Computed properties of ScGa2Al2 (I4/mmm)

ScGa2Al2 was modelled from YbGa2Al2 (I4/mmm) by replacing Yb by Sc.

Structure relaxed by r2SCAN in the program VASP. Also run on that structure: the hybrid HSE06 (VASP). Relaxed separately: PBEsol (VASP) and the machine-learned potential SevenNet-l3i5.

Computing times, on virtual CPUs of a shared Intel Xeon server
Method | k-points | One run
r2SCAN (VASP) | 9×9×9 | 2.5 min on 1 CPU
PBEsol (VASP) | 9×9×9 | 69 s on 1 CPU
revTPSS (VASP) | 9×9×9 | 4 min on 1 CPU
r2SCAN-L (VASP) | 9×9×9 | 7.4 min on 2 CPUs
HSE06 (VASP) | 8×8×8 | 7.5 min on 16 CPUs
SevenNet-l3i5 | n/a | under 1 s on 1 CPU
One run is the wall time to compute the 5-atom cell from scratch, at fixed geometry with those k-points, plus any analysis of its bands, orbitals and charges, which differs between methods. HSE06 (VASP) takes its exact exchange from every second k-point along each axis.

A machine-learned potential finds that this structure, once disturbed, distorts and gains at least 47 meV per atom. HSE06 tends to make a metal's bands too wide and its moments too large, so a GGA is often nearer to measurement. The density of states is a broadened average over interpolated bands, and can be 20% or more from the value at the Fermi level itself.

data_ScGa2Al2
_symmetry_space_group_name_H-M 'I4/mmm'
_symmetry_Int_Tables_number 139
_cell_length_a 4.004
_cell_length_b 4.004
_cell_length_c 11.115
_cell_angle_alpha 90
_cell_angle_beta 90
_cell_angle_gamma 90
loop_
_atom_site_label
_atom_site_fract_x
_atom_site_fract_y
_atom_site_fract_z
Al1 0 0.5 0.25
Ga1 0 0 0.3936
Sc1 0 0 0

At 0 K, r2SCAN finds almost no stiffness against one strain.

Property | r2SCAN | HSE06 | PBEsol | SevenNet-l3i5
Formation energy (eV/atom) | −0.284 | n/a | −0.263 | −0.278
Volume per atom (Å³) | 17.82 | n/a | 17.69 | 18.12
Bulk modulus (GPa) | n/a | n/a | n/a | 71
Density of states at E_F (states/eV per atom) | 0.45 | 0.33 | 0.46 | n/a
Highest phonon at Γ (cm⁻¹) | n/a | n/a | 329 | 285

It has no band gap in r2SCAN, and the states at the Fermi level are mainly Sc d and Ga p. It has none in HSE06 either.